Hexagonal La3RhNi2Sn3 from first principles

The starting structure is a calculated one from the Open Quantum Materials Database.

How was it computed?
r2SCAN: meta-GGA DFT (our DFT code), gave the structure
HSE06: hybrid DFT (our DFT code), at the r2SCAN geometry
PBEsol: plane-wave DFT (our DFT code), relaxed for itself
SevenNet-0: machine-learned potential, relaxed for itself

Computing times, on virtual CPUs of a shared AMD EPYC server
Method | k-points | One run
r2SCAN (our DFT code) | 5×5×8 | 76 s on 1 CPU
r2SCAN (VASP) | 5×5×8 | not given
PBEsol (our DFT code) | 5×5×8 | 50 s on 1 CPU
r2SCAN (our DFT code, second run) | 5×5×8 | 78 s on 1 CPU
HSE06 (our DFT code) | 5×5×8 | 2 min on 8 CPUs
HISS (our DFT code) | 5×5×8 | 1.9 min on 8 CPUs
SevenNet-0 | n/a | under 1 s on 1 CPU
One run is the wall time to compute the 9-atom cell from scratch, at fixed geometry with those k-points, plus any analysis of its bands, orbitals and charges, which differs between methods.

The properties listed below are for a state with no moment on Ni. HSE06 tends to make a metal's bands too wide and its moments too large, so a GGA is often nearer to measurement. The density of states is a broadened average over interpolated bands, and can be 20% or more from the value at the Fermi level itself.

What does the calculation predict?
Property | Method and value
Formation energy (eV/atom) | r2SCAN gives −0.739, PBEsol gives −0.744, SevenNet-0 gives −0.719
Volume per atom (Å³) | r2SCAN gives 22.51, PBEsol gives 21.73, SevenNet-0 gives 22.55
Bulk modulus (GPa) | PBEsol gives 96, SevenNet-0 gives 84
Density of states at E_F (states/eV per atom) | r2SCAN gives 0.40, HSE06 gives 0.29, PBEsol gives 0.45
Shear modulus (GPa) | PBEsol gives 46, SevenNet-0 gives 24
Debye temperature from elasticity (K) | PBEsol gives 279, SevenNet-0 gives 205
Highest phonon at Γ (cm⁻¹) | PBEsol gives 196, SevenNet-0 gives 206

It has no band gap in r2SCAN. It has none in HSE06 or HISS either.

What is known of its stability?
At 0 K, PBEsol finds no imaginary vibration at the zone centre.

Where are the atoms?
The crystal is hexagonal (P-62m). Its primitive cell in POSCAR format:
La3RhNi2Sn3
1.0
7.4718 0 0
-3.7359 6.4708 0
0 0 4.1903
Ni Rh Sn La
2 1 3 3
Direct
0.3333 0.6667 0.5
0.6667 0.3333 0.5
0 0 0
0.7514 0 0.5
0.2486 0.2486 0.5
0 0.7514 0.5
0.4179 0 0
0.5821 0.5821 0
0 0.4179 0